Computed properties of K2LiAgBr2Cl2 (Pmm2)

K2LiAgBr2Cl2 was built from Cs2LiAgBr4 (P4mm) by replacing 50% of the Br by Cl in an ordered pattern, then replacing Cs by K.

Method
VASP relaxed the cell in PBEsol, with PBE PAW potentials (Li_sv, Cl, K_sv, Br, Ag), a 520 eV cutoff, Gaussian smearing of 0.02 eV. That geometry also served for the hybrid HSE06 (VASP). A copy was also relaxed with the machine-learned potential PET-OMat-S.

Computing times, on virtual CPUs of a shared AMD EPYC server
Method | k-points | One run
PBEsol (VASP) | 6×5×3 | 2.6 min on 1 CPU
r2SCAN (VASP) | 6×5×3 | 5.9 min on 1 CPU
CAM-B3LYP (VASP) | 3×3×2 | 3.7 min on 4 CPUs
HSE06 (VASP) | 3×3×2 | 3.9 min on 4 CPUs
PET-OMat-S | n/a | under 1 s on 1 CPU
One run is the wall time to compute the 8-atom cell from scratch, at fixed geometry with those k-points, plus any analysis of its bands, orbitals and charges, which differs between methods.

The formation energy's elemental references include the Br2 molecule. Optical values are for the mean permittivity over polarisations, from direct transitions, broadened by 0.1 eV or more, and lack excitons, local fields and phonons. They have a k-mesh of their own (10×8×6), which can leave them a few per cent off. For HSE06 they come from the transitions of PBEsol, all moved by the difference between the direct gaps, which can jump by a few tenths of an eV where that gap changes its k-point or its bands. The onset of absorption is not the band gap. In tests on known crystals, it was typically 23% too low in PBEsol and 8% too low in r2SCAN, but 9% too high with the hybrid HSE06.

Properties
Band gap (eV): PBEsol gives 2.17, HSE06 gives 3.69
Formation energy (eV/atom): PBEsol gives −1.476, PET-OMat-S gives −1.549
Volume per atom (Å³): PBEsol gives 27.31, PET-OMat-S gives 29.32
Onset of strong absorption (10 per μm), in eV: PBEsol gives 4.06, HSE06 gives 5.32

In PBEsol the gap is indirect; the valence edge is mainly Ag d and Cl p. CAM-B3LYP typically makes a semiconductor's gap 2.5 eV too wide. The hybrid CAM-B3LYP in the program VASP disagrees on the band gap, giving 6.62 eV.

Stability
At 0 K, PBEsol finds no imaginary vibration at the zone centre.

Structure
The crystal is orthorhombic (Pmm2). Its primitive cell in JSON:
{"lattice_angstrom": [[4.1907, 0.0, 0.0], [0.0, 5.3059, 0.0], [0.0, 0.0, 9.8251]], "species": ["Li", "Br", "Br", "Cl", "Cl", "Ag", "K", "K"], "fractional": [[0.0, 0.0, 0.6156], [0.0, 0.0, 0.3492], [0.0, 0.5, 0.622], [0.5, 0.5, 0.052], [0.5, 0.0, 0.7601], [0.5, 0.5, 0.7991], [0.0, 0.0, 0.0171], [0.5, 0.5, 0.3617]]}